Relaxed structures: La2FePdGe4

In La2FePdGe4, the spins of the Fe atoms were started parallel, alternating in sign from one plane of Fe to the next, or absent. Indices refer to the conventional cell of the ordered crystal (Amm2). The atoms, the lattice and the sizes of the moments relaxed in each state.

La2FePdGe4 (Amm2), spins ferromagnetic, relaxed in PBEsol (VASP):
{"group": "Amm2", "cell": {"a": 4.313, "b": 4.339, "c": 16.873}, "sites": [["Fe", "2a", 0, 0, 0.7918], ["Ge", "2a", 0, 0, 0.3497], ["Ge", "2a", 0, 0, 0.6557], ["Ge", "2b", 0.5, 0, 0.5709], ["Ge", "2b", 0.5, 0, 0.8498], ["La", "2a", 0, 0, 0.0004], ["La", "2b", 0.5, 0, 0.2138], ["Pd", "2b", 0.5, 0, 0.4265]]}

La2FePdGe4 (Amm2), spins alternating (100) planes, relaxed in r2SCAN (VASP):
{"group": "Amm2", "cell": {"a": 4.333, "b": 4.44, "c": 17.195}, "sites": [["Fe", "2a", 0, 0, 0.2095], ["Ge", "2a", 0, 0, 0.3486], ["Ge", "2a", 0, 0, 0.648], ["Ge", "2b", 0.5, 0, 0.146], ["Ge", "2b", 0.5, 0, 0.4301], ["La", "2a", 0, 0, 0.999], ["La", "2b", 0.5, 0, 0.7868], ["Pd", "2b", 0.5, 0, 0.5734]]}

La2FePdGe4 (Amm2), spins alternating (100) planes, relaxed in PBEsol (VASP):
{"group": "Amm2", "cell": {"a": 4.31, "b": 4.341, "c": 16.911}, "sites": [["Fe", "2a", 0, 0, 0.2087], ["Ge", "2a", 0, 0, 0.345], ["Ge", "2a", 0, 0, 0.6499], ["Ge", "2b", 0.5, 0, 0.1497], ["Ge", "2b", 0.5, 0, 0.4291], ["La", "2a", 0, 0, 0.0001], ["La", "2b", 0.5, 0, 0.7857], ["Pd", "2b", 0.5, 0, 0.5733]]}

La2FePdGe4 (Amm2), no spin, relaxed in r2SCAN (VASP):
{"group": "Amm2", "cell": {"a": 4.33, "b": 4.385, "c": 17.05}, "sites": [["Fe", "2a", 0, 0, 0.7916], ["Ge", "2a", 0, 0, 0.3493], ["Ge", "2a", 0, 0, 0.6568], ["Ge", "2b", 0.5, 0, 0.5706], ["Ge", "2b", 0.5, 0, 0.8489], ["La", "2a", 0, 0, 0.0008], ["La", "2b", 0.5, 0, 0.2143], ["Pd", "2b", 0.5, 0, 0.4263]]}

La2FePdGe4 (Amm2), no spin, relaxed in PBEsol (VASP):
{"group": "Amm2", "cell": {"a": 4.302, "b": 4.328, "c": 16.919}, "sites": [["Fe", "2a", 0, 0, 0.7911], ["Ge", "2a", 0, 0, 0.3494], ["Ge", "2a", 0, 0, 0.6561], ["Ge", "2b", 0.5, 0, 0.5709], ["Ge", "2b", 0.5, 0, 0.8493], ["La", "2a", 0, 0, 0.0004], ["La", "2b", 0.5, 0, 0.2143], ["Pd", "2b", 0.5, 0, 0.4268]]}
